Relaxed structures: Sn4SSe2Te

Superlattices of Sn4SSe2Te and Cd4SSe2Te were built with (001) interfaces. Each has n planes of Sn and then n of Cd, and n was varied. Indices refer to the conventional cell of the ordered crystal (Pmmm). On the tetragonal axes of the simpler crystal in which S and Te aren't told apart, (001) is of the type {100}. Each stands free: its atoms and lattice relaxed, so the two kinds of layer share one in-plane lattice. The two pure crystals are given unstrained, in the same structure.

Cd2Sn2SSe2Te (Pmm2), 2 + 2 superlattice, unstable to distortion according to a learned potential, relaxed in PBEsol (VASP) (doubtful: the cells may differ in a second way, such as a distortion that only some of them made, so their differences needn't come from the stated change):
{"group": "Pmm2", "cell": {"a": 4.158, "b": 5.852, "c": 8.176}, "sites": [["Cd", "1a", 0, 0, 0.9988], ["Cd", "1d", 0.5, 0.5, 0.2744], ["S", "1b", 0, 0.5, 0.4901], ["Se", "1c", 0.5, 0, 0.2408], ["Se", "1c", 0.5, 0, 0.7557], ["Sn", "1a", 0, 0, 0.4925], ["Sn", "1d", 0.5, 0.5, 0.7336], ["Te", "1b", 0, 0.5, 0.0141]]}

Cd2Sn2SSe2Te (Pmm2), 2 + 2 superlattice, unstable to distortion according to a learned potential, relaxed in LDA (CP2K) (doubtful: the cells may differ in a second way, such as a distortion that only some of them made, so their differences needn't come from the stated change):
{"group": "Pmm2", "cell": {"a": 4.136, "b": 5.8, "c": 8.118}, "sites": [["Cd", "1a", 0, 0, 0.9985], ["Cd", "1d", 0.5, 0.5, 0.2737], ["S", "1b", 0, 0.5, 0.4912], ["Se", "1c", 0.5, 0, 0.2419], ["Se", "1c", 0.5, 0, 0.7546], ["Sn", "1a", 0, 0, 0.4932], ["Sn", "1d", 0.5, 0.5, 0.7335], ["Te", "1b", 0, 0.5, 0.0133]]}

Cd2Sn2SSe2Te (Pmm2), 4 + 4 superlattice, unstable to distortion according to a learned potential, relaxed in r2SCAN (VASP):
{"group": "Pmm2", "cell": {"a": 4.145, "b": 5.97, "c": 16.616}, "sites": [["Cd", "1a", 0, 0, 0.008], ["Cd", "1a", 0, 0, 0.2456], ["Cd", "1d", 0.5, 0.5, 0.1418], ["Cd", "1d", 0.5, 0.5, 0.3567], ["S", "1b", 0, 0.5, 0.2492], ["S", "1b", 0, 0.5, 0.7513], ["Se", "1c", 0.5, 0, 0.131], ["Se", "1c", 0.5, 0, 0.3612], ["Se", "1c", 0.5, 0, 0.6232], ["Se", "1c", 0.5, 0, 0.8839], ["Sn", "1a", 0, 0, 0.4905], ["Sn", "1a", 0, 0, 0.7527], ["Sn", "1d", 0.5, 0.5, 0.6318], ["Sn", "1d", 0.5, 0.5, 0.8729], ["Te", "1b", 0, 0.5, 0.0119], ["Te", "1b", 0, 0.5, 0.4881]]}

Cd2Sn2SSe2Te (Pmm2), 4 + 4 superlattice, unstable to distortion according to a learned potential, relaxed in PBEsol (VASP):
{"group": "Pmm2", "cell": {"a": 4.106, "b": 5.897, "c": 16.408}, "sites": [["Cd", "1a", 0, 0, 0.0084], ["Cd", "1a", 0, 0, 0.2458], ["Cd", "1d", 0.5, 0.5, 0.1417], ["Cd", "1d", 0.5, 0.5, 0.3563], ["S", "1b", 0, 0.5, 0.2493], ["S", "1b", 0, 0.5, 0.7516], ["Se", "1c", 0.5, 0, 0.1308], ["Se", "1c", 0.5, 0, 0.3617], ["Se", "1c", 0.5, 0, 0.6223], ["Se", "1c", 0.5, 0, 0.8838], ["Sn", "1a", 0, 0, 0.491], ["Sn", "1a", 0, 0, 0.7533], ["Sn", "1d", 0.5, 0.5, 0.6315], ["Sn", "1d", 0.5, 0.5, 0.8723], ["Te", "1b", 0, 0.5, 0.0118], ["Te", "1b", 0, 0.5, 0.4883]]}

Cd2Sn2SSe2Te (Pmm2), 4 + 4 superlattice, unstable to distortion according to a learned potential, relaxed in LDA (CP2K):
{"group": "Pmm2", "cell": {"a": 4.086, "b": 5.84, "c": 16.282}, "sites": [["Cd", "1a", 0, 0, 0.0086], ["Cd", "1a", 0, 0, 0.2459], ["Cd", "1d", 0.5, 0.5, 0.1414], ["Cd", "1d", 0.5, 0.5, 0.3568], ["S", "1b", 0, 0.5, 0.2493], ["S", "1b", 0, 0.5, 0.7516], ["Se", "1c", 0.5, 0, 0.1306], ["Se", "1c", 0.5, 0, 0.3626], ["Se", "1c", 0.5, 0, 0.6218], ["Se", "1c", 0.5, 0, 0.8825], ["Sn", "1a", 0, 0, 0.4918], ["Sn", "1a", 0, 0, 0.7535], ["Sn", "1d", 0.5, 0.5, 0.6317], ["Sn", "1d", 0.5, 0.5, 0.872], ["Te", "1b", 0, 0.5, 0.0107], ["Te", "1b", 0, 0.5, 0.4892]]}

Cd4SSe2Te (Pmmm), unstable to distortion according to a learned potential, relaxed in PBEsol (VASP):
{"group": "Pmmm", "cell": {"a": 3.958, "b": 5.715, "c": 8.098}, "sites": [["Cd", "1a", 0, 0, 0], ["Cd", "1c", 0, 0, 0.5], ["Cd", "2t", 0.5, 0.5, 0.2767], ["S", "1g", 0, 0.5, 0.5], ["Se", "2s", 0.5, 0, 0.2576], ["Te", "1e", 0, 0.5, 0]]}

Cd4SSe2Te (Pmmm), unstable to distortion according to a learned potential, relaxed in LDA (CP2K):
{"group": "Pmmm", "cell": {"a": 3.939, "b": 5.679, "c": 8.042}, "sites": [["Cd", "1a", 0, 0, 0], ["Cd", "1c", 0, 0, 0.5], ["Cd", "2t", 0.5, 0.5, 0.2761], ["S", "1g", 0, 0.5, 0.5], ["Se", "2s", 0.5, 0, 0.2575], ["Te", "1e", 0, 0.5, 0]]}
